Relaxed structures: Ni2SiO4

The amount of Be in Ni2SiO4 was varied, by putting it in place of one Ni atom in cells of 28 and 14 atoms. In each cell the atoms and the lattice relaxed.

Be substituting for Ni in Ni2SiO4 (Fd-3m), 12.5% Be, spin-polarized, relaxed in HSE06:
28
Lattice="0 4.0403 -4.0403 0.0399 4.0051 4.0051 7.9167 0.0401 0.0401" pbc="T T T"
Si 7.849 4.086 -3.987
O 0.908 3.115 -3.069
Ni 3.007 3.066 -2.987
Si 2.062 6.031 -2.042
O 1.087 5.073 -1.111
O 2.956 7 -1.053
Ni 0.997 3.018 -1.014
O 6.883 2.991 -1.025
Ni 6.904 5.031 -1.021
Ni 4.976 7.005 -0.956
O 6.995 7.102 -0.951
O 0.9 0.959 -0.931
O 5.004 1.098 -0.942
O 3.029 3.069 -0.946
O 4.919 4.986 -0.908
Si 3.979 4.034 -0.002
Be 4.956 1.382 0.662
O 4.908 2.986 0.946
O 6.8 0.992 0.958
O 1.095 2.935 1.045
Ni 6.968 3.031 1.048
Ni 1.017 5.031 0.978
O 3.04 4.969 0.983
O 3.112 1.086 1.052
O 6.912 5.066 1.08
O 5.033 6.957 1.063
Si 5.972 6.051 2.015
Ni 2.983 5.001 3.019

Be substituting for Ni in Ni2SiO4 (Fd-3m), 12.5% Be, spin-polarized, relaxed in PBEsol:
28
Lattice="0 4.0062 -4.0062 0.0539 3.997 3.997 7.9007 0.0538 0.0538" pbc="T T T"
Si 7.832 4.067 -3.937
Ni 2.989 3.035 -2.963
O 0.914 3.077 -3.033
Si 5.909 2.045 -1.96
Si 2.066 5.994 -2.01
O 1.084 5.037 -1.073
Ni 0.999 3.001 -0.998
O 6.873 2.995 -0.995
Ni 6.909 5.02 -0.978
O 2.964 6.974 -1.019
O 0.908 0.963 -0.932
O 4.988 1.09 -0.913
O 3.026 3.052 -0.938
O 4.927 4.98 -0.922
Ni 4.976 6.988 -0.933
O 6.988 7.073 -0.919
Si 3.99 4.017 0.013
Be 4.949 1.315 0.742
O 6.78 1.004 0.984
O 1.09 2.935 1.04
O 4.911 2.971 0.967
Ni 1.026 5.007 0.993
O 3.044 4.964 0.997
O 3.118 1.073 1.053
Ni 6.956 3.032 1.06
O 6.909 5.057 1.09
O 5.025 6.976 1.074
Ni 2.996 4.994 3.022

Be substituting for Ni in Ni2SiO4 (Fd-3m), 12.5% Be, spin-polarized, relaxed in r2SCAN:
28
Lattice="0 4.0306 -4.0306 0.0452 4.0043 4.0043 7.9172 0.0453 0.0453" pbc="T T T"
Si 7.85 4.081 -3.971
O 0.909 3.105 -3.059
Ni 3.002 3.056 -2.981
Si 2.065 6.021 -2.031
O 1.089 5.064 -1.1
Ni 0.999 3.014 -1.009
O 6.883 2.992 -1.017
Ni 6.913 5.031 -1.006
O 2.96 6.992 -1.043
O 0.902 0.959 -0.93
O 5.002 1.097 -0.934
O 3.032 3.067 -0.942
O 4.925 4.986 -0.91
Ni 4.98 7.004 -0.949
O 7 7.098 -0.938
Si 3.986 4.031 0.004
Be 4.957 1.364 0.686
O 6.801 0.996 0.967
O 1.096 2.935 1.046
O 4.912 2.985 0.953
Ni 1.021 5.025 0.985
O 3.046 4.969 0.987
O 3.114 1.084 1.054
Ni 6.971 3.034 1.054
O 6.915 5.067 1.086
O 5.035 6.964 1.069
Si 5.974 6.051 2.024
Ni 2.989 5.001 3.021

Be substituting for Ni in Ni2SiO4 (Fd-3m), 25% Be, spin-polarized, relaxed in HSE06:
14
Lattice="-3.8685 0.042 -4.1139 3.7821 0.1312 -4.0245 -3.8684 -4.1139 0.0419" pbc="T T T"
Si -1.912 -1.933 -6.118
O -2.861 -2.896 -5.257
O -1.084 -0.913 -5.124
Ni 0.878 -0.798 -5.134
Ni -4.812 -2.921 -5.04
Si -0.2 -3.927 -3.957
Ni -1.083 -0.981 -3.1
O -3.034 -0.764 -3.125
O -4.619 -3.001 -2.994
O -1.275 -3.026 -3.02
O 1.009 -0.956 -2.956
Be -2.947 -3.461 -2.56
O -3.035 -3.107 -0.951
O -0.942 -0.939 -0.994

Be substituting for Ni in Ni2SiO4 (Fd-3m), 25% Be, spin-polarized, relaxed in PBEsol:
14
Lattice="-3.8774 0.0191 -4.1014 3.7708 0.1274 -3.9928 -3.8773 -4.1014 0.019" pbc="T T T"
Si -1.939 -1.951 -6.098
O -2.893 -2.922 -5.219
O -1.102 -0.927 -5.093
Ni 0.863 -0.815 -5.099
Ni -4.84 -2.937 -5.043
Si -0.213 -3.917 -3.944
Ni -1.082 -0.979 -3.086
O -3.03 -0.803 -3.101
O -4.63 -3.013 -3.013
O -1.293 -3.009 -3.009
O 0.997 -0.949 -2.949
Be -2.961 -3.425 -2.598
O -3.043 -3.092 -0.972
O -0.943 -0.948 -0.994

Be substituting for Ni in Ni2SiO4 (Fd-3m), 25% Be, spin-polarized, relaxed in r2SCAN:
14
Lattice="-3.8781 0.0304 -4.1101 3.7828 0.1282 -4.0124 -3.8782 -4.11 0.0304" pbc="T T T"
Si -1.929 -1.942 -6.112
O -2.879 -2.907 -5.245
O -1.095 -0.924 -5.117
Ni 0.873 -0.81 -5.118
Ni -4.831 -2.932 -5.044
Si -0.204 -3.927 -3.956
Ni -1.084 -0.982 -3.094
O -3.037 -0.781 -3.119
O -4.635 -3.005 -3.002
O -1.28 -3.024 -3.021
O 1.004 -0.955 -2.953
Be -2.959 -3.447 -2.578
O -3.042 -3.103 -0.961
O -0.942 -0.94 -0.993
